Orthorhombic BaAg2ZnPb from first principles

This crystal was built from BaAg2ZnSn (Imm2) by replacing Sn by Pb.

Structure relaxed by r2SCAN in our DFT code. Relaxed separately: the hybrid HSE06 (our DFT code), PBEsol (our DFT code) and the machine-learned potential PET-MAD-S 1.6.

Computing times, on virtual CPUs of a shared AMD EPYC server
Method | k-points | One run
r2SCAN (our DFT code) | 8×8×8 | 1.9 min on 1 CPU
r2SCAN (VASP) | 8×8×8 | not given
PBEsol (our DFT code) | 8×8×8 | 74 s on 1 CPU
mBEEF (VASP) | 8×8×8 | not given
r2SCAN+SOC (our DFT code) | 8×8×8 | 2.4 min on 2 CPUs
HSE06 (our DFT code) | 7×7×7 | 81 s on 6 CPUs
HISS (our DFT code) | 7×7×7 | 81 s on 6 CPUs
PET-MAD-S 1.6 | n/a | 1 s on 1 CPU
One run is the wall time to compute the 5-atom cell from scratch, at fixed geometry with those k-points, plus any analysis of its bands, orbitals and charges, which differs between methods.

HSE06 tends to make a metal's bands too wide and its moments too large, so a GGA is often nearer to measurement. The density of states is a broadened average over interpolated bands, and can be 20% or more from the value at the Fermi level itself.

data_BaAg2ZnPb
_symmetry_space_group_name_H-M 'Imm2'
_symmetry_Int_Tables_number 44
_cell_length_a 4.694
_cell_length_b 4.766
_cell_length_c 11.528
_cell_angle_alpha 90
_cell_angle_beta 90
_cell_angle_gamma 90
loop_
_atom_site_label
_atom_site_fract_x
_atom_site_fract_y
_atom_site_fract_z
Zn1 0 0 0.3826
Ag1 0 0 0.609
Ag2 0 0.5 0.2615
Pb1 0.5 0 0.2511
Ba1 0 0 0.0013

At 0 K, PBEsol finds no imaginary vibration at the zone centre.

Property | r2SCAN | HSE06 | PBEsol | PET-MAD-S 1.6
Formation energy (eV/atom) | −0.272 | −0.259 | −0.222 | −0.286
Volume per atom (Å³) | 25.79 | 26.37 | 24.81 | 25.95
Bulk modulus (GPa) | n/a | n/a | 53 | 44
Density of states at E_F (states/eV per atom) | 0.36 | 0.33 | 0.40 | n/a
Shear modulus (GPa) | n/a | n/a | 16 | 16
Debye temperature from elasticity (K) | n/a | n/a | 160 | 161
Highest phonon at Γ (cm⁻¹) | n/a | n/a | 171 | 159

It has no band gap in r2SCAN. It has none in HSE06 or HISS either.